Relaxed structures: CdSnO2

In CdSnO2, every Sn atom was replaced by Mg, Cu, Ge or Pb. Each began in the structure of CdSnO2, and the atoms and the lattice relaxed within its symmetry.

CdSnO2 (P4/nmm), unstable to distortion according to a learned potential, relaxed in r2SCAN+rVV10 (VASP):
{"group": "P4/nmm", "origin": 2, "cell": {"a": 4.009, "c": 7.894}, "sites": [["Cd", "2c", 0.25, 0.25, 0.9108], ["O", "4f", 0.25, 0.75, 0.2065], ["Sn", "2c", 0.25, 0.25, 0.3427]]}

CdMgO2 (P4/nmm), unstable to distortion according to a learned potential, relaxed in r2SCAN+rVV10 (VASP):
{"group": "P4/nmm", "origin": 2, "cell": {"a": 3.997, "c": 6.474}, "sites": [["Cd", "2c", 0.25, 0.25, 0.8715], ["Mg", "2c", 0.25, 0.25, 0.3498], ["O", "4f", 0.25, 0.75, 0.2737]]}

CdMgO2 (P4/nmm), unstable to distortion according to a learned potential, relaxed in rev-vdW-DF2 (VASP):
{"group": "P4/nmm", "origin": 2, "cell": {"a": 4.036, "c": 6.643}, "sites": [["Cd", "2c", 0.25, 0.25, 0.864], ["Mg", "2c", 0.25, 0.25, 0.3443], ["O", "4f", 0.25, 0.75, 0.2756]]}

CdCuO2 (P4/nmm), unstable to distortion according to a learned potential, relaxed in r2SCAN+rVV10 (VASP):
{"group": "P4/nmm", "origin": 2, "cell": {"a": 3.944, "c": 6.41}, "sites": [["Cd", "2c", 0.25, 0.25, 0.8868], ["Cu", "2c", 0.25, 0.25, 0.3175], ["O", "4f", 0.25, 0.75, 0.2672]]}

CdCuO2 (P4/nmm), unstable to distortion according to a learned potential, relaxed in rev-vdW-DF2 (VASP):
{"group": "P4/nmm", "origin": 2, "cell": {"a": 3.972, "c": 6.551}, "sites": [["Cd", "2c", 0.25, 0.25, 0.8865], ["Cu", "2c", 0.25, 0.25, 0.3142], ["O", "4f", 0.25, 0.75, 0.2653]]}

CdGeO2 (P4/nmm), unstable to distortion according to a learned potential, relaxed in rev-vdW-DF2 (VASP):
{"group": "P4/nmm", "origin": 2, "cell": {"a": 3.951, "c": 7.607}, "sites": [["Cd", "2c", 0.25, 0.25, 0.9021], ["Ge", "2c", 0.25, 0.25, 0.3475], ["O", "4f", 0.25, 0.75, 0.2265]]}

CdGeO2 (P4/nmm), held on the lattice of CdSnO2, relaxed in r2SCAN+rVV10 (VASP):
{"group": "P4/nmm", "origin": 2, "cell": {"a": 4.009, "c": 7.89}, "sites": [["Cd", "2c", 0.25, 0.25, 0.898], ["Ge", "2c", 0.25, 0.25, 0.3295], ["O", "4f", 0.25, 0.75, 0.2162]]}

CdGeO2 (P4/nmm), held on the lattice of CdSnO2, relaxed in rev-vdW-DF2 (VASP):
{"group": "P4/nmm", "origin": 2, "cell": {"a": 4.053, "c": 8.007}, "sites": [["Cd", "2c", 0.25, 0.25, 0.8931], ["Ge", "2c", 0.25, 0.25, 0.3289], ["O", "4f", 0.25, 0.75, 0.2177]]}
